Relaxed structures: InGa3N4

The amount of C in InGa3N4 was varied, by putting it in place of one N atom (site 3 of 4) in cells of 32 and 8 atoms. In each cell the atoms and the lattice relaxed.

C substituting for N (site 3 of 4) in InGa3N4 (P3m1), 6.25% C, relaxed in PBEsol (VASP):
{"group": "P3m1", "cell": {"a": 6.529, "c": 10.775}, "sites": [["C", "1a", 0, 0, 0.9317], ["Ga", "1a", 0, 0, 0.7505], ["Ga", "1b", "1/3", "2/3", 0.5127], ["Ga", "1b", "1/3", "2/3", 0.9886], ["Ga", "3d", 0.3325, 0.1662, 0.9909], ["Ga", "3d", 0.3335, 0.1667, 0.5105], ["Ga", "3d", 0.5008, 0.0015, 0.7502], ["In", "1a", 0, 0, 0.2499], ["In", "3d", 0.0018, 0.5009, 0.2531], ["N", "1a", 0, 0, 0.4518], ["N", "1b", "1/3", "2/3", 0.168], ["N", "1b", "1/3", "2/3", 0.6937], ["N", "3d", 0.0012, 0.5006, 0.4535], ["N", "3d", 0.3353, 0.1676, 0.6902], ["N", "3d", 0.3369, 0.1685, 0.1704], ["N", "3d", 0.5004, 0.0009, 0.9323]]}

C substituting for N (site 3 of 4) in InGa3N4 (P3m1), 25% C, spin-polarized, relaxed in PBEsol (VASP):
8
Lattice="3.2652 0 0 -1.6326 2.8278 0 0 0 10.9645" pbc="T T T"
N 1.633 0.943 1.899
In 0 0 2.8
N 0 0 4.955
Ga 1.633 0.943 5.592
N 1.633 0.943 7.52
Ga 0 0 8.19
C 0 0 10.182
Ga 1.633 0.943 10.945
